Relaxed structures: C6H10INPbS2

In C6H10INPbS2, every I atom was replaced by Cl or Br. Each began in the structure of C6H10INPbS2, and the atoms and the lattice relaxed within its symmetry.

C6H10INPbS2 (P-1), relaxed in HSE06+D3 (VASP):
{"group": "P-1", "cell": {"a": 4.52, "b": 11.388, "c": 11.445, "alpha": 111.02, "beta": 96.22, "gamma": 98.09}, "sites": [["C", "2i", 0.0186, 0.8304, 0.3795], ["C", "2i", 0.0289, 0.2524, 0.7614], ["C", "2i", 0.0413, 0.615, 0.2146], ["C", "2i", 0.0819, 0.3735, 0.5798], ["C", "2i", 0.149, 0.2397, 0.5489], ["C", "2i", 0.3206, 0.5598, 0.7723], ["H", "2i", 0.0101, 0.4448, 0.886], ["H", "2i", 0.0585, 0.0799, 0.6078], ["H", "2i", 0.0872, 0.1867, 0.4464], ["H", "2i", 0.1151, 0.7938, 0.1904], ["H", "2i", 0.1564, 0.6311, 0.4554], ["H", "2i", 0.2197, 0.4263, 0.5359], ["H", "2i", 0.2611, 0.8567, 0.419], ["H", "2i", 0.264, 0.2632, 0.8051], ["H", "2i", 0.2813, 0.621, 0.2476], ["H", "2i", 0.3933, 0.2472, 0.573], ["I", "2i", 0.3969, 0.9713, 0.8042], ["N", "2i", 0.136, 0.4467, 0.7168], ["Pb", "2i", 0.1965, 0.1787, 0.0897], ["S", "2i", 0.3323, 0.6507, 0.9309], ["S", "2i", 0.4483, 0.3809, 0.3107]]}

C6H10INPbS2 (P-1), relaxed in rVV10 (our DFT code):
{"group": "P-1", "cell": {"a": 4.44, "b": 11.284, "c": 11.393, "alpha": 110.96, "beta": 97.65, "gamma": 96.7}, "sites": [["C", "2i", 0.0227, 0.3829, 0.8335], ["C", "2i", 0.0269, 0.7614, 0.2496], ["C", "2i", 0.0475, 0.2131, 0.6168], ["C", "2i", 0.0705, 0.5755, 0.3724], ["C", "2i", 0.1427, 0.5433, 0.2377], ["C", "2i", 0.3266, 0.7737, 0.5587], ["H", "2i", 0.0063, 0.8898, 0.4428], ["H", "2i", 0.0614, 0.6043, 0.0771], ["H", "2i", 0.0755, 0.4385, 0.1845], ["H", "2i", 0.1194, 0.1899, 0.7974], ["H", "2i", 0.1755, 0.4586, 0.6323], ["H", "2i", 0.2064, 0.53, 0.4258], ["H", "2i", 0.2683, 0.8063, 0.2603], ["H", "2i", 0.2716, 0.4232, 0.8611], ["H", "2i", 0.2939, 0.2471, 0.6228], ["H", "2i", 0.3938, 0.5667, 0.2455], ["I", "2i", 0.4104, 0.8024, 0.9753], ["N", "2i", 0.1321, 0.7165, 0.446], ["Pb", "2i", 0.1525, 0.0822, 0.1789], ["S", "2i", 0.3469, 0.9384, 0.6493], ["S", "2i", 0.4382, 0.3122, 0.3818]]}

C6H10INPbS2 (P-1), relaxed in r2SCAN+D3(BJ) (our DFT code):
{"group": "P-1", "cell": {"a": 4.466, "b": 11.285, "c": 11.288, "alpha": 110.76, "beta": 96.62, "gamma": 97.8}, "sites": [["C", "2i", 0.0191, 0.8321, 0.381], ["C", "2i", 0.0305, 0.2506, 0.7621], ["C", "2i", 0.0437, 0.6158, 0.213], ["C", "2i", 0.0749, 0.3742, 0.5783], ["C", "2i", 0.1473, 0.2397, 0.5465], ["C", "2i", 0.3279, 0.5598, 0.7746], ["H", "2i", 0.008, 0.4438, 0.8889], ["H", "2i", 0.0615, 0.0778, 0.6061], ["H", "2i", 0.0841, 0.1868, 0.4426], ["H", "2i", 0.1129, 0.7966, 0.1891], ["H", "2i", 0.1685, 0.6311, 0.4551], ["H", "2i", 0.2084, 0.4284, 0.5332], ["H", "2i", 0.2648, 0.8588, 0.4209], ["H", "2i", 0.2694, 0.2617, 0.806], ["H", "2i", 0.2866, 0.6221, 0.2475], ["H", "2i", 0.395, 0.2482, 0.5712], ["I", "2i", 0.4077, 0.9727, 0.8032], ["N", "2i", 0.1353, 0.4473, 0.7177], ["Pb", "2i", 0.1734, 0.1785, 0.0839], ["S", "2i", 0.3432, 0.6507, 0.9366], ["S", "2i", 0.4343, 0.3816, 0.3097]]}

C6H10ClNPbS2 (P-1), relaxed in rVV10 (our DFT code) (doubtful: it relaxed to a cell whose proportions differ from the given one's by over 8%):
{"group": "P-1", "cell": {"a": 4.362, "b": 10.801, "c": 11.212, "alpha": 108.96, "beta": 96.51, "gamma": 96.83}, "sites": [["C", "2i", 0.0189, 0.2357, 0.7666], ["C", "2i", 0.0319, 0.8486, 0.3758], ["C", "2i", 0.0554, 0.3685, 0.5778], ["C", "2i", 0.0609, 0.6249, 0.2106], ["C", "2i", 0.1243, 0.2264, 0.5455], ["C", "2i", 0.3048, 0.56, 0.7711], ["Cl", "2i", 0.3849, 0.9834, 0.8262], ["H", "2i", 0.009, 0.5647, 0.1093], ["H", "2i", 0.0447, 0.1741, 0.4425], ["H", "2i", 0.0615, 0.059, 0.6132], ["H", "2i", 0.1276, 0.814, 0.183], ["H", "2i", 0.1931, 0.632, 0.4542], ["H", "2i", 0.194, 0.4238, 0.5305], ["H", "2i", 0.264, 0.2448, 0.8098], ["H", "2i", 0.2847, 0.8777, 0.4123], ["H", "2i", 0.3108, 0.6298, 0.244], ["H", "2i", 0.379, 0.2303, 0.5623], ["N", "2i", 0.1193, 0.4417, 0.7171], ["Pb", "2i", 0.2003, 0.1661, 0.0919], ["S", "2i", 0.3227, 0.6492, 0.9341], ["S", "2i", 0.4686, 0.3725, 0.3174]]}

C6H10ClNPbS2 (P-1), relaxed in r2SCAN+D3(BJ) (our DFT code):
{"group": "P-1", "cell": {"a": 4.4, "b": 10.703, "c": 11.202, "alpha": 108.89, "beta": 96.69, "gamma": 96.75}, "sites": [["C", "2i", 0.0266, 0.2388, 0.7666], ["C", "2i", 0.0271, 0.8447, 0.3752], ["C", "2i", 0.053, 0.6215, 0.21], ["C", "2i", 0.0574, 0.3733, 0.5804], ["C", "2i", 0.1272, 0.2312, 0.5476], ["C", "2i", 0.3078, 0.5633, 0.7726], ["Cl", "2i", 0.3925, 0.985, 0.8294], ["H", "2i", 0.0012, 0.5616, 0.1091], ["H", "2i", 0.0501, 0.1796, 0.445], ["H", "2i", 0.0627, 0.062, 0.6126], ["H", "2i", 0.1146, 0.8112, 0.1828], ["H", "2i", 0.1885, 0.6276, 0.4501], ["H", "2i", 0.191, 0.4294, 0.5333], ["H", "2i", 0.2692, 0.2481, 0.8083], ["H", "2i", 0.2765, 0.8724, 0.411], ["H", "2i", 0.2994, 0.6264, 0.2431], ["H", "2i", 0.3782, 0.2358, 0.5652], ["N", "2i", 0.1234, 0.4455, 0.7187], ["Pb", "2i", 0.2152, 0.1645, 0.0906], ["S", "2i", 0.3264, 0.652, 0.9342], ["S", "2i", 0.4682, 0.3695, 0.3147]]}

C6H10BrNPbS2 (P-1), relaxed in rVV10 (our DFT code):
{"group": "P-1", "cell": {"a": 4.371, "b": 11.064, "c": 11.218, "alpha": 109.79, "beta": 97.15, "gamma": 97.36}, "sites": [["Br", "2i", 0.3966, 0.9782, 0.8148], ["C", "2i", 0.0225, 0.2393, 0.7634], ["C", "2i", 0.0346, 0.844, 0.3806], ["C", "2i", 0.0518, 0.6235, 0.2112], ["C", "2i", 0.0582, 0.3687, 0.5762], ["C", "2i", 0.1242, 0.2294, 0.5425], ["C", "2i", 0.3169, 0.5582, 0.7727], ["H", "2i", 0.0068, 0.436, 0.8913], ["H", "2i", 0.0438, 0.1772, 0.4383], ["H", "2i", 0.0536, 0.0647, 0.607], ["H", "2i", 0.1235, 0.8093, 0.1868], ["H", "2i", 0.1911, 0.6326, 0.4562], ["H", "2i", 0.1963, 0.4232, 0.5298], ["H", "2i", 0.2687, 0.2484, 0.8067], ["H", "2i", 0.2886, 0.8721, 0.4183], ["H", "2i", 0.3026, 0.6281, 0.2439], ["H", "2i", 0.3791, 0.2341, 0.5612], ["N", "2i", 0.1269, 0.4417, 0.7171], ["Pb", "2i", 0.1726, 0.172, 0.0867], ["S", "2i", 0.3379, 0.6482, 0.9369], ["S", "2i", 0.4536, 0.3772, 0.3146]]}

C6H10BrNPbS2 (P-1), relaxed in r2SCAN+D3(BJ) (our DFT code):
{"group": "P-1", "cell": {"a": 4.406, "b": 10.952, "c": 11.224, "alpha": 109.82, "beta": 97.02, "gamma": 97.29}, "sites": [["Br", "2i", 0.3978, 0.9791, 0.8174], ["C", "2i", 0.0271, 0.2425, 0.7642], ["C", "2i", 0.0295, 0.8412, 0.3786], ["C", "2i", 0.0497, 0.6204, 0.2112], ["C", "2i", 0.0594, 0.3718, 0.5787], ["C", "2i", 0.128, 0.2326, 0.5454], ["C", "2i", 0.3156, 0.5608, 0.7733], ["H", "2i", 0.0051, 0.4396, 0.8905], ["H", "2i", 0.0519, 0.1802, 0.442], ["H", "2i", 0.0568, 0.067, 0.6087], ["H", "2i", 0.1143, 0.8062, 0.1856], ["H", "2i", 0.187, 0.6305, 0.4527], ["H", "2i", 0.1931, 0.4269, 0.5323], ["H", "2i", 0.2704, 0.2526, 0.8066], ["H", "2i", 0.2795, 0.8687, 0.4158], ["H", "2i", 0.2966, 0.626, 0.2447], ["H", "2i", 0.3793, 0.2384, 0.5651], ["N", "2i", 0.1269, 0.4447, 0.718], ["Pb", "2i", 0.1945, 0.1706, 0.0876], ["S", "2i", 0.3343, 0.6513, 0.9355], ["S", "2i", 0.4549, 0.3757, 0.3128]]}
